Relaxed structures: YCu4Ga8

One point defect at a time was put into YCu4Ga8: Cu vacancy; Ga vacancy (site 3 of 4). The perfect cell has 26 atoms. Its lattice was held, and the atoms relaxed.

A neutral Ga vacancy (site 3 of 4) in YCu4Ga8 (C2/m), 26-atom cell, relaxed in r2SCAN:
25
Lattice="4.3596 4.3599 2.6082 -4.3596 4.3599 2.6082 -4.3596 -4.3599 7.8245" pbc="T T T"
Cu 2.146 2.173 1.331
Ga -0.142 1.576 2.614
Ga 1.339 4.285 2.773
Cu -2.189 -2.134 3.916
Cu -2.158 2.214 3.93
Cu 2.17 6.494 3.909
Ga -3.02 0.075 5.051
Ga 0.148 3.059 5.128
Ga -4.502 2.784 5.21
Ga -2.357 4.36 5.216
Y 0.003 0.013 5.29
Ga 0.148 5.661 5.304
Cu -2.211 -2.176 6.524
Cu -2.213 2.187 6.494
Cu -2.158 6.506 6.502
Ga -4.357 1.347 7.728
Ga -1.931 0 7.824
Ga -0.028 1.976 7.809
Ga -4.357 -1.347 7.921
Ga -1.314 4.404 7.86
Cu -2.211 2.176 9.125
Ga -5.673 -0.044 10.397
Ga -4.388 2.384 10.448
Ga -2.452 4.36 10.433
Y -4.357 4.347 12.967

A neutral Ga vacancy (site 3 of 4) in YCu4Ga8 (C2/m), 26-atom cell, relaxed in PBEsol:
25
Lattice="4.3483 4.3482 2.5894 -4.3483 4.3482 2.5894 -4.3483 -4.3486 7.7687" pbc="T T T"
Cu 2.126 2.16 1.317
Ga -0.175 1.484 2.594
Ga 1.352 4.271 2.744
Cu -2.185 -2.13 3.886
Cu -2.153 2.212 3.907
Cu 2.164 6.478 3.882
Ga -2.996 0.077 5.024
Ga 0.152 3.041 5.078
Ga -4.523 2.864 5.174
Ga -2.323 4.348 5.179
Ga 0.152 5.655 5.279
Cu -2.2 -2.169 6.474
Cu -2.223 2.188 6.451
Cu -2.153 6.484 6.451
Ga -4.349 1.346 7.671
Ga -0.029 1.968 7.749
Ga -1.914 0 7.769
Ga -1.299 4.402 7.811
Ga -4.349 -1.347 7.866
Y -4.338 4.357 7.858
Cu -2.2 2.169 9.064
Ga -5.647 -0.054 10.315
Ga -4.378 2.379 10.378
Ga -2.468 4.348 10.358
Y -4.338 4.339 12.858

A neutral Ga vacancy (site 3 of 4) in YCu4Ga8 (C2/m), 26-atom cell, relaxed in r2SCAN+rVV10:
25
Lattice="4.3432 4.3433 2.5939 -4.3432 4.3433 2.5939 -4.3432 -4.3433 7.7817" pbc="T T T"
Cu 2.136 2.163 1.323
Ga -0.145 1.552 2.6
Ga 1.335 4.269 2.757
Cu -2.181 -2.124 3.893
Cu -2.149 2.204 3.909
Cu 2.162 6.468 3.889
Ga -3.009 0.074 5.025
Ga 0.149 3.047 5.097
Ga -4.488 2.791 5.182
Ga -2.338 4.343 5.188
Y 0.003 0.013 5.266
Ga 0.149 5.64 5.278
Cu -2.201 -2.166 6.487
Cu -2.207 2.18 6.459
Cu -2.149 6.482 6.466
Ga -4.343 1.343 7.684
Ga -1.927 0 7.782
Ga -0.028 1.968 7.766
Ga -1.307 4.389 7.821
Ga -4.343 -1.343 7.88
Cu -2.201 2.166 9.077
Ga -5.65 -0.046 10.336
Ga -4.372 2.375 10.391
Ga -2.444 4.343 10.376
Y -4.34 4.33 12.892
